Crystal record: CsCoGaF6 (Imma)

The starting structure is that of RbNiAlF6 (Imma), with Ni replaced by Co, Al replaced by Ga, and Rb replaced by Cs.

VASP relaxed the atoms and the lattice in PBE+U, with PBE PAW potentials (F, Co, Ga_d, Cs_sv), a 520 eV cutoff, Gaussian smearing of 0.05 eV, U = 3.32 eV on Co d and 4×4×4 k-points along the computed cell's own vectors. r2SCAN was run once at that geometry, with no U, from the same starting spins. The spins are collinear and spin–orbit coupling is left out, so no moment has an orbital part. An atom's moment is the part within a sphere round it, so the atoms' moments needn't add up to the cell's. In a test, such moments on V to Ni lay typically 0.2 to 0.4 μB from measured ordered moments. In a test, a search of spin orders like the one below ended with antiparallel spins for three in four known antiferromagnets, and with parallel ones for seven in eight ferromagnets.

Computing times, on virtual CPUs of a shared server
Method | k-points | Work | Runs | Total CPU time
PBE+U (VASP) | 4×4×4 | 1 cell of 18 atoms, relaxed | 5 | 7.8 h
r2SCAN (VASP) | 4×4×4 | 1 cell of 18 atoms, fixed geometry | 1 | 2.1 h
A total includes any relaxation, mostly from another method's geometry, and further runs for band edges, spin states, other properties or references, whose cells and meshes can differ.

The PBE+U formation energy is against the pure elements, each relaxed by the same method but with no U on Co. It includes the fitted corrections of Wang et al. (2021) that the Materials Project uses: −0.462 eV for each F and −1.638 eV for each Co. In a test on known compounds, such values lay typically 0.05 eV per atom from measured enthalpies, and over 0.18 in one case of ten. It doesn't show whether the crystal is stable against other compounds.

The crystal is orthorhombic (Imma). Its 18-atom cell in extended XYZ format, in Å:
18
Lattice="-3.7387 3.7072 5.2314 3.7387 -3.7072 5.2314 3.7387 3.7072 -5.2314" pbc="T T T"
F 3.739 -1.854 3.23
F 0 1.854 4.459
F 5.268 -0.485 1.331
F 2.209 4.192 1.331
F 1.53 0.485 6.562
F 2.209 -0.485 1.331
F 0 5.561 2.001
F 3.739 1.854 0.772
F -1.53 4.192 3.901
F 1.53 -0.485 3.901
F 2.209 3.222 -1.331
F 1.53 4.192 3.901
Co 0 0 5.231
Co 3.739 0 0
Ga 1.869 -1.854 2.616
Ga 1.869 1.854 -2.616
Cs 3.739 1.854 3.902
Cs 0 1.854 1.329

Spin moments in μB, in the same order of atoms:
PBE+U: 0.00 0.00 −0.02 0.02 0.02 −0.02 0.00 0.00 −0.02 0.02 0.02 −0.02 2.79 −2.79 0.00 0.00 0.00 0.00
r2SCAN: 0.00 0.00 −0.02 0.02 0.02 −0.02 0.00 0.00 −0.02 0.02 0.02 −0.02 2.76 −2.76 0.00 0.00 0.00 0.00

Net spin moment of the 18-atom cell: PBE+U gives 0.00 μB, r2SCAN gives 0.00 μB
Formation energy: PBE+U gives −2.846 eV/atom
Volume: PBE+U gives 16.11 Å³ per atom

In PBE+U the state given has antiparallel spins that cancel, and a gap at the computed k-points. Its spins started with sizes of 4 μB on Co. The crystal was first relaxed from a start with parallel spins, and one other pattern of signs was then tried at that geometry. That lay 12 meV per atom of Co below the first state, so it was relaxed in its turn and is the one given. The first had parallel spins, with a net moment of 6.00 μB for this cell. An order that wasn't tried may lie lower. The relaxation kept the symmetry of the atoms and their starting spins. Any distortions of under 0.02 Å were then averaged out.